Computed properties of LuCoF5 (C2/c)

This crystal was modelled from YCoF5 (C2/c) by replacing Y by Lu.

Method
HSE06: hybrid DFT (VASP), gave the structure
r2SCAN: meta-GGA DFT (VASP), relaxed for itself
PET-OMat-S: machine-learned potential, relaxed for itself
PBEsol: plane-wave DFT (VASP), relaxed for itself

Computing times, on virtual CPUs of a shared Intel Xeon server
Method | k-points | One run
HSE06 (VASP) | 2×2×2 | not given
PBEsol (VASP) | 5×5×4 | not given
r2SCAN (VASP) | 5×5×4 | not given
PET-OMat-S | n/a | under 1 s on 1 CPU
PBEsol+DMFT (w2dynamics) | 6×6×6 | 14 min on 8 CPUs
One run is the wall time to compute the 14-atom cell from scratch, at fixed geometry with those k-points, plus any analysis of its bands, orbitals and charges, which differs between methods. Semilocal runs correct the energies, forces and stresses of HSE06 (VASP) for a coarse k-mesh, and a single run's time leaves them out. DMFT's k-points and times are for primitive cells, which can have fewer atoms, and one run covers its bands and all the iterations of its loop.

The HSE06 k-mesh is coarse, which can put its gap about 0.1 eV off. The spins were started parallel, and another order may lie lower.

Structure
The crystal is monoclinic (C2/c). Its primitive cell in POSCAR format:
LuCoF5
1.0
4.4569 -3.3335 0.0159
4.4569 3.3335 0.0159
-3.051 0 6.7907
F Co Lu
10 2 2
Direct
0.8829 0.1171 0.25
0.1171 0.8829 0.75
0.6935 0.3256 0.9641
0.3065 0.6744 0.0359
0.6744 0.3065 0.5359
0.3256 0.6935 0.4641
0.2142 0.2689 0.6267
0.7858 0.7311 0.3733
0.7311 0.7858 0.8733
0.2689 0.2142 0.1267
0 0 0
0 0 0.5
0.5524 0.4476 0.25
0.4476 0.5524 0.75

Lu has 7 F at 2.11 to 2.34 Å; Co has 6 F at 1.98 to 2.13 Å.

Stability
At 0 K, PET-OMat-S finds no imaginary vibration in a supercell of 56 atoms.

Properties
Property | HSE06 | r2SCAN | PET-OMat-S | PBEsol
Band gap (eV) | 5.06 | 1.72 | n/a | 0.25
Formation energy (eV/atom) | −3.517 | −3.437 | n/a | −2.976
Spin moment per atom (μB) | 0.43 | 0.43 | n/a | 0.43
Volume per atom (Å³) | 14.44 | 14.17 | 14.35 | 14.03
Bulk modulus (GPa) | n/a | n/a | 93 | n/a

In HSE06 the valence edge is mainly Co d. Dynamical mean-field theory (PBEsol+DMFT in w2dynamics; U = 8.1 eV and J = 0.88 eV on Co d; a static U of 12 eV on F p; no 4f states) describes the paramagnet at 600 K. Such results depend on U and J. The paramagnet is an insulator, but the Monte Carlo doesn't settle the size of its gap. It has unscreened d moments of up to 2.9 μB.